Crystal record: SrCa4CdSe6 (C2/m)

SrCa4CdSe6 was derived from SrCa5Se6 (C2/m) by replacing 20% of the Ca by Cd in an ordered pattern.

How was it computed?
Our DFT code relaxed the cell in r2SCAN, with our DFT code's soft PAW datasets, plane waves to 500 eV, Gaussian smearing of 0.02 eV. That geometry also served for the hybrid HSE06 (our DFT code) and mBJ (VASP). A copy was also relaxed with PBEsol (our DFT code).

Computing times, on virtual CPUs of a shared AMD EPYC server
Method | k-points | One run
r2SCAN (our DFT code) | 4×4×4 | 93 s on 1 CPU
PBEsol (our DFT code) | 4×4×4 | 73 s on 1 CPU
mBJ (VASP) | 4×4×4 | not given
HSE06 (our DFT code) | 2×2×2 | 55 s on 1 CPU
One run is the wall time to compute the 12-atom cell from scratch, at fixed geometry with those k-points, plus any analysis of its bands, orbitals and charges, which differs between methods.

Where are the atoms?
Monoclinic, C2/m (No. 12), with a = 7.270 Å, b = 12.700 Å, c = 7.266 Å, β = 109.0°
Cd 2d (0, 1/2, 1/2)
Ca 4g (0, 0.3330, 0), 4h (0, 0.1666, 1/2)
Se 4i (0.738, 0, 0.261), 8j (0.257, 0.1689, 0.255)
Sr 2a (0, 0, 0)

Sr has 6 Se at 3.04 to 3.10 Å; Ca has 6 Se at 2.93 to 3.00 Å; Cd has 6 Se at 2.82 to 2.97 Å.

What does the calculation predict?
Band gap (eV): r2SCAN gives 2.51, HSE06 gives 2.90, PBEsol gives 1.94, mBJ gives 3.04
Formation energy (eV/atom): r2SCAN gives −2.032, PBEsol gives −1.767
Volume per atom (Å³): r2SCAN gives 26.43, PBEsol gives 25.56
Mean static permittivity: r2SCAN gives 15.6, PBEsol gives 16.2
Bulk modulus (GPa): PBEsol gives 53
Harmonic-mean electron mass (m_e): r2SCAN gives 0.308, PBEsol gives 0.240
Harmonic-mean hole mass (m_e): r2SCAN gives 0.47, PBEsol gives 0.40
Long-wavelength refractive index: r2SCAN gives 2.35, PBEsol gives 2.53

In r2SCAN the gap is direct; the valence edge is mainly Se p.

What is known of its stability?
At 0 K, r2SCAN finds no imaginary vibration at the zone centre.